Relaxed structures: Na4IrO4

Films of Na4IrO4 with (001) faces were cut to different thicknesses. Each has the bulk's composition, and bare surfaces. Indices refer to the conventional cell of the ordered crystal (I4/m). The in-plane lattice was held at the bulk's, and all atoms relaxed.

Na4IrO4 (I4/m), spin-polarized, relaxed in PBE (VASP):
{"group": "I4/m", "cell": {"a": 7.262, "c": 4.762}, "sites": [["Ir", "2a", 0, 0, 0], ["Na", "8h", 0.0957, 0.3026, 0.5], ["O", "8h", 0.0821, 0.2539, 0]]}

The (001) surface of Na4IrO4 (I4/m), 4.8 Å film, spin-polarized, relaxed in PBE (VASP):
18
Lattice="7.2616 0 0 0 7.2616 0 0 0 15.381" pbc="T T F"
Na 4.972 0.722 6.543
O 2.977 1.796 6.508
Na 0.722 2.289 6.543
O 5.466 2.977 6.508
Ir 3.631 3.631 6.537
O 1.796 4.285 6.508
Na 6.54 4.972 6.543
O 4.285 5.466 6.508
Na 2.289 6.54 6.543
Ir 0 0 8.844
Na 2.909 1.342 8.838
Na 5.92 2.909 8.838
Na 1.342 4.352 8.838
Na 4.352 5.92 8.838
O 5.426 0.654 8.873
O 0.654 1.835 8.873
O 6.608 5.426 8.873
O 1.835 6.608 8.873

The (001) surface of Na4IrO4 (I4/m), 9.5 Å film, spin-polarized, relaxed in PBE (VASP):
36
Lattice="7.2616 0 0 0 7.2616 0 0 0 20.1431" pbc="T T F"
O 2.958 1.807 6.513
O 5.455 2.958 6.513
Ir 3.631 3.631 6.508
O 1.807 4.304 6.513
O 4.304 5.455 6.513
Na 4.948 0.699 6.57
Na 0.699 2.313 6.57
Na 6.563 4.948 6.57
Na 2.313 6.563 6.57
Ir 0 0 8.85
O 5.413 0.58 8.88
Na 2.922 1.466 8.899
O 0.58 1.849 8.88
Na 5.795 2.922 8.899
Na 1.466 4.339 8.899
O 6.682 5.413 8.88
Na 4.339 5.795 8.899
O 1.849 6.682 8.88
Na 5.097 0.708 11.244
Na 0.708 2.164 11.244
Na 6.553 5.097 11.244
Na 2.164 6.553 11.244
O 3.051 1.782 11.263
O 5.479 3.051 11.263
Ir 3.631 3.631 11.293
O 1.782 4.21 11.263
O 4.21 5.479 11.263
Ir 0 0 13.635
O 5.438 0.673 13.63
Na 2.932 1.317 13.573
O 0.673 1.824 13.63
Na 5.944 2.932 13.573
Na 1.317 4.329 13.573
O 6.589 5.438 13.63
Na 4.329 5.944 13.573
O 1.824 6.589 13.63
